Trigonal ZnHgAs2P2 from first principles

ZnHgAs2P2 was derived from HgAsP (R3m) by making a 1 + 1 superlattice of Hg and Zn (0001) planes (on the ordered crystal's own axes).

Structure relaxed by PBEsol in the program VASP.

Computing times, on virtual CPUs of a shared Intel Xeon server
Method | k-points | One run
PBEsol (VASP) | 9×9×9 | 75 s on 1 CPU
r2SCAN (VASP) | 9×9×9 | 3.6 min on 2 CPUs
SCAN+rVV10 (VASP) | 9×9×9 | 3.7 min on 2 CPUs
HSE03 (VASP) | 5×5×5 | 5.5 min on 16 CPUs
HSE06 (VASP) | 10×10×10 | 39 min on 16 CPUs
One run is the wall time to compute the 6-atom cell from scratch, at fixed geometry with those k-points, plus any analysis of its bands, orbitals and charges, which differs between methods. HSE06 (VASP) takes its exact exchange from every second k-point along each axis.

The cell's proportions changed by 34% as it relaxed. The formation energy's elemental references include orthorhombic P.

The crystal is trigonal (R3m). Its primitive cell in JSON:
{"lattice_angstrom": [[1.7348, -3.0048, 0.0], [-3.4696, 0.0, 0.0], [0.0, 2.0032, -11.0362]], "species": ["P", "P", "As", "As", "Zn", "Hg"], "fractional": [[0.799, 0.8995, 0.6985], [0.7696, 0.3848, 0.1544], [0.5492, 0.2746, 0.8238], [0.5217, 0.7608, 0.2825], [0.0047, 0.0023, 0.007], [0.0016, 0.5008, 0.5025]]}

Zn has 3 As at 2.85 and 3 P at 2.58 Å.

Property | PBEsol
Formation energy (eV/atom) | 0.145
Volume per atom (Å³) | 19.18

It has no band gap in PBEsol. It has none in HSE06 either. The machine-learned potential MACE-MPA-0 has no result, as it relaxes the crystal to another structure.

In PBEsol it is unstable against its elements.